Relaxed structures: Ca2ZnAl6

In Ca2ZnAl6, every Ca atom was replaced by Mg, Sr or Y. Each began in the structure of Ca2ZnAl6, and the atoms and the lattice relaxed within its symmetry.

Ca2ZnAl6 (C2/m), relaxed in PBEsol (our DFT code):
{"group": "C2/m", "cell": {"a": 9.955, "b": 5.836, "c": 6.267, "beta": 103.44}, "sites": [["Al", "4i", 0.1209, 0, 0.6807], ["Al", "8j", 0.133, 0.2665, 0.3375], ["Ca", "4i", 0.1482, 0.5, 0.8677], ["Zn", "2a", 0, 0, 0]]}

Ca2ZnAl6 (C2/m), relaxed in LDA (GPAW):
{"group": "C2/m", "cell": {"a": 9.877, "b": 5.777, "c": 6.188, "beta": 103.49}, "sites": [["Al", "4i", 0.1214, 0, 0.6818], ["Al", "8j", 0.133, 0.2662, 0.3363], ["Ca", "4i", 0.1481, 0.5, 0.8676], ["Zn", "2a", 0, 0, 0]]}

Ca2ZnAl6 (C2/m), relaxed in optPBE-vdW (VASP):
{"group": "C2/m", "cell": {"a": 10.097, "b": 5.912, "c": 6.364, "beta": 103.85}, "sites": [["Al", "4i", 0.1199, 0, 0.6768], ["Al", "8j", 0.1343, 0.2685, 0.3373], ["Ca", "4i", 0.1485, 0.5, 0.8672], ["Zn", "2a", 0, 0, 0]]}

Ca2ZnAl6 (C2/m), relaxed in r2SCAN+SOC (our DFT code):
{"group": "C2/m", "cell": {"a": 9.993, "b": 5.844, "c": 6.333, "beta": 103.61}, "sites": [["Al", "4i", 0.1188, 0, 0.6771], ["Al", "8j", 0.1346, 0.266, 0.3384], ["Ca", "4i", 0.148, 0.5, 0.869], ["Zn", "2a", 0, 0, 0]]}

Ca2ZnAl6 (C2/m), relaxed in HSE06 (our DFT code):
{"group": "C2/m", "cell": {"a": 10.031, "b": 5.901, "c": 6.346, "beta": 103.47}, "sites": [["Al", "4i", 0.1195, 0, 0.6768], ["Al", "8j", 0.1338, 0.2686, 0.3406], ["Ca", "4i", 0.1483, 0.5, 0.8677], ["Zn", "2a", 0, 0, 0]]}

Ca2ZnAl6 (C2/m), relaxed in HISS (our DFT code):
{"group": "C2/m", "cell": {"a": 10.003, "b": 5.892, "c": 6.334, "beta": 103.37}, "sites": [["Al", "4i", 0.1192, 0, 0.6768], ["Al", "8j", 0.1337, 0.2688, 0.3415], ["Ca", "4i", 0.1483, 0.5, 0.8681], ["Zn", "2a", 0, 0, 0]]}

Mg2ZnAl6 (C2/m), relaxed in PBEsol (our DFT code):
{"group": "C2/m", "cell": {"a": 9.561, "b": 5.643, "c": 6.122, "beta": 97.53}, "sites": [["Al", "4i", 0.1608, 0, 0.7047], ["Al", "8j", 0.1003, 0.2602, 0.3434], ["Mg", "4i", 0.1629, 0.5, 0.8752], ["Zn", "2a", 0, 0, 0]]}

Mg2ZnAl6 (C2/m), relaxed in optPBE-vdW (VASP):
{"group": "C2/m", "cell": {"a": 9.679, "b": 5.688, "c": 6.218, "beta": 97.45}, "sites": [["Al", "4i", 0.1653, 0, 0.7026], ["Al", "8j", 0.0963, 0.2606, 0.3428], ["Mg", "4i", 0.1668, 0.5, 0.8742], ["Zn", "2a", 0, 0, 0]]}

Mg2ZnAl6 (C2/m), relaxed in r2SCAN+SOC (our DFT code):
{"group": "C2/m", "cell": {"a": 9.537, "b": 5.606, "c": 6.149, "beta": 97.15}, "sites": [["Al", "4i", 0.1602, 0, 0.7024], ["Al", "8j", 0.1005, 0.2594, 0.3434], ["Mg", "4i", 0.1622, 0.5, 0.8816], ["Zn", "2a", 0, 0, 0]]}

Mg2ZnAl6 (C2/m), relaxed in HSE06 (our DFT code):
{"group": "C2/m", "cell": {"a": 9.597, "b": 5.638, "c": 6.22, "beta": 97.71}, "sites": [["Al", "4i", 0.1622, 0, 0.7043], ["Al", "8j", 0.1002, 0.2595, 0.3467], ["Mg", "4i", 0.1636, 0.5, 0.8777], ["Zn", "2a", 0, 0, 0]]}

Mg2ZnAl6 (C2/m), relaxed in HISS (our DFT code):
{"group": "C2/m", "cell": {"a": 9.577, "b": 5.621, "c": 6.196, "beta": 97.61}, "sites": [["Al", "4i", 0.1611, 0, 0.7038], ["Al", "8j", 0.101, 0.2595, 0.3465], ["Mg", "4i", 0.163, 0.5, 0.8787], ["Zn", "2a", 0, 0, 0]]}

Sr2ZnAl6 (C2/m), relaxed in PBEsol (our DFT code):
{"group": "C2/m", "cell": {"a": 10.167, "b": 6.005, "c": 6.396, "beta": 103.01}, "sites": [["Al", "4i", 0.1159, 0, 0.6741], ["Al", "8j", 0.1347, 0.2698, 0.346], ["Sr", "4i", 0.1479, 0.5, 0.869], ["Zn", "2a", 0, 0, 0]]}

Sr2ZnAl6 (C2/m), relaxed in optPBE-vdW (VASP):
{"group": "C2/m", "cell": {"a": 10.344, "b": 6.11, "c": 6.493, "beta": 103.3}, "sites": [["Al", "4i", 0.1147, 0, 0.6697], ["Al", "8j", 0.1361, 0.2728, 0.3469], ["Sr", "4i", 0.1481, 0.5, 0.8679], ["Zn", "2a", 0, 0, 0]]}

Sr2ZnAl6 (C2/m), relaxed in r2SCAN+SOC (our DFT code):
{"group": "C2/m", "cell": {"a": 10.223, "b": 6.04, "c": 6.464, "beta": 102.98}, "sites": [["Al", "4i", 0.1137, 0, 0.6708], ["Al", "8j", 0.1359, 0.2705, 0.3486], ["Sr", "4i", 0.148, 0.5, 0.8702], ["Zn", "2a", 0, 0, 0]]}

Sr2ZnAl6 (C2/m), relaxed in HSE06 (our DFT code):
{"group": "C2/m", "cell": {"a": 10.249, "b": 6.085, "c": 6.469, "beta": 102.91}, "sites": [["Al", "4i", 0.1142, 0, 0.6704], ["Al", "8j", 0.1353, 0.273, 0.3502], ["Sr", "4i", 0.148, 0.5, 0.8687], ["Zn", "2a", 0, 0, 0]]}

Sr2ZnAl6 (C2/m), relaxed in HISS (our DFT code):
{"group": "C2/m", "cell": {"a": 10.209, "b": 6.073, "c": 6.454, "beta": 102.74}, "sites": [["Al", "4i", 0.1138, 0, 0.6709], ["Al", "8j", 0.135, 0.2734, 0.3515], ["Sr", "4i", 0.1482, 0.5, 0.8697], ["Zn", "2a", 0, 0, 0]]}

Y2ZnAl6 (started in C2/m), relaxed in PBEsol (our DFT code) (doubtful: it relaxed to a cell whose proportions differ from the given one's by over 8%):
{"group": "P-3m1", "cell": {"a": 5.775, "c": 5.848}, "sites": [["Al", "6i", 0.175, 0.35, 0.3263], ["Y", "2d", "1/3", "2/3", 0.8661], ["Zn", "1a", 0, 0, 0]]}

Y2ZnAl6 (started in C2/m), relaxed in LDA (GPAW):
{"group": "P-3m1", "cell": {"a": 5.721, "c": 5.791}, "sites": [["Al", "6i", 0.175, 0.3499, 0.3255], ["Y", "2d", "1/3", "2/3", 0.8668], ["Zn", "1a", 0, 0, 0]]}

Y2ZnAl6 (C2/m), relaxed in optPBE-vdW (VASP):
{"group": "C2/m", "cell": {"a": 10.135, "b": 5.855, "c": 5.91, "beta": 90.03}, "sites": [["Al", "4i", 0.1757, 0, 0.6721], ["Al", "8j", 0.0879, 0.2638, 0.328], ["Y", "4i", 0.1668, 0.5, 0.8658], ["Zn", "2a", 0, 0, 0]]}

Y2ZnAl6 (started in C2/m), relaxed in r2SCAN+SOC (our DFT code):
{"group": "P-3m1", "cell": {"a": 5.801, "c": 5.882}, "sites": [["Al", "6i", 0.1748, 0.3495, 0.672], ["Y", "2d", "1/3", "2/3", 0.1346], ["Zn", "1a", 0, 0, 0]]}

Y2ZnAl6 (C2/m), relaxed in HSE06 (our DFT code):
{"group": "C2/m", "cell": {"a": 10.083, "b": 5.821, "c": 5.893, "beta": 90.01}, "sites": [["Al", "4i", 0.1754, 0, 0.6715], ["Al", "8j", 0.0877, 0.2631, 0.3286], ["Y", "4i", 0.1667, 0.5, 0.8656], ["Zn", "2a", 0, 0, 0]]}

Y2ZnAl6 (C2/m), relaxed in HISS (our DFT code):
{"group": "C2/m", "cell": {"a": 10.061, "b": 5.809, "c": 5.885, "beta": 90.01}, "sites": [["Al", "4i", 0.1751, 0, 0.6715], ["Al", "8j", 0.0875, 0.2626, 0.3286], ["Y", "4i", 0.1667, 0.5, 0.866], ["Zn", "2a", 0, 0, 0]]}

Sr2ZnAl6 (C2/m), held on the lattice of Ca2ZnAl6, relaxed in r2SCAN (our DFT code):
{"group": "C2/m", "cell": {"a": 9.995, "b": 5.845, "c": 6.332, "beta": 103.59}, "sites": [["Al", "4i", 0.1152, 0, 0.673], ["Al", "8j", 0.1352, 0.2683, 0.3462], ["Sr", "4i", 0.1482, 0.5, 0.8716], ["Zn", "2a", 0, 0, 0]]}

Sr2ZnAl6 (C2/m), held on the lattice of Ca2ZnAl6, relaxed in PBEsol (our DFT code):
{"group": "C2/m", "cell": {"a": 9.955, "b": 5.836, "c": 6.267, "beta": 103.44}, "sites": [["Al", "4i", 0.1172, 0, 0.6762], ["Al", "8j", 0.134, 0.2684, 0.3443], ["Sr", "4i", 0.1481, 0.5, 0.87], ["Zn", "2a", 0, 0, 0]]}

Sr2ZnAl6 (C2/m), held on the lattice of Ca2ZnAl6, relaxed in optPBE-vdW (VASP):
{"group": "C2/m", "cell": {"a": 10.098, "b": 5.912, "c": 6.364, "beta": 103.86}, "sites": [["Al", "4i", 0.116, 0, 0.6721], ["Al", "8j", 0.1352, 0.2704, 0.3448], ["Sr", "4i", 0.1484, 0.5, 0.8696], ["Zn", "2a", 0, 0, 0]]}

Sr2ZnAl6 (C2/m), held on the lattice of Ca2ZnAl6, relaxed in r2SCAN+SOC (our DFT code):
{"group": "C2/m", "cell": {"a": 9.993, "b": 5.844, "c": 6.333, "beta": 103.62}, "sites": [["Al", "4i", 0.1151, 0, 0.673], ["Al", "8j", 0.1352, 0.2683, 0.3461], ["Sr", "4i", 0.1482, 0.5, 0.8716], ["Zn", "2a", 0, 0, 0]]}

Sr2ZnAl6 (C2/m), held on the lattice of Ca2ZnAl6, relaxed in HSE06 (our DFT code):
{"group": "C2/m", "cell": {"a": 10.031, "b": 5.902, "c": 6.345, "beta": 103.46}, "sites": [["Al", "4i", 0.1159, 0, 0.6727], ["Al", "8j", 0.1347, 0.2707, 0.3476], ["Sr", "4i", 0.1482, 0.5, 0.87], ["Zn", "2a", 0, 0, 0]]}

Sr2ZnAl6 (C2/m), held on the lattice of Ca2ZnAl6, relaxed in HISS (our DFT code):
{"group": "C2/m", "cell": {"a": 10.003, "b": 5.893, "c": 6.333, "beta": 103.35}, "sites": [["Al", "4i", 0.1156, 0, 0.6729], ["Al", "8j", 0.1346, 0.271, 0.3485], ["Sr", "4i", 0.1482, 0.5, 0.8707], ["Zn", "2a", 0, 0, 0]]}
